Relaxed structures: CaNiH3

In CaNiH3, every H atom was replaced by F or Cl. Each began in the structure of CaNiH3, and the atoms and the lattice relaxed within its symmetry.

CaNiH3 (Pm-3m), relaxed in PBE (VASP):
{"group": "Pm-3m", "cell": {"a": 3.525}, "sites": [["Ca", "1b", 0.5, 0.5, 0.5], ["H", "3d", 0, 0, 0.5], ["Ni", "1a", 0, 0, 0]]}

CaNiH3 (Pm-3m), relaxed in r2SCAN (our DFT code):
{"group": "Pm-3m", "cell": {"a": 3.499}, "sites": [["Ca", "1b", 0.5, 0.5, 0.5], ["H", "3d", 0, 0, 0.5], ["Ni", "1a", 0, 0, 0]]}

CaNiF3 (Pm-3m), spin-polarized, unstable to distortion according to a learned potential, relaxed in PBE (VASP):
{"group": "Pm-3m", "cell": {"a": 4.116}, "sites": [["Ca", "1b", 0.5, 0.5, 0.5], ["F", "3d", 0, 0, 0.5], ["Ni", "1a", 0, 0, 0]]}

CaNiF3 (Pm-3m), spin-polarized, unstable to distortion according to a learned potential, relaxed in r2SCAN (our DFT code):
{"group": "Pm-3m", "cell": {"a": 4.061}, "sites": [["Ca", "1b", 0.5, 0.5, 0.5], ["F", "3d", 0, 0, 0.5], ["Ni", "1a", 0, 0, 0]]}

CaNiCl3 (Pm-3m), unstable to distortion according to a learned potential, relaxed in PBE (VASP):
{"group": "Pm-3m", "cell": {"a": 4.704}, "sites": [["Ca", "1b", 0.5, 0.5, 0.5], ["Cl", "3d", 0, 0, 0.5], ["Ni", "1a", 0, 0, 0]]}

CaNiCl3 (Pm-3m), unstable to distortion according to a learned potential, relaxed in r2SCAN (our DFT code):
{"group": "Pm-3m", "cell": {"a": 4.667}, "sites": [["Ca", "1b", 0.5, 0.5, 0.5], ["Cl", "3d", 0, 0, 0.5], ["Ni", "1a", 0, 0, 0]]}
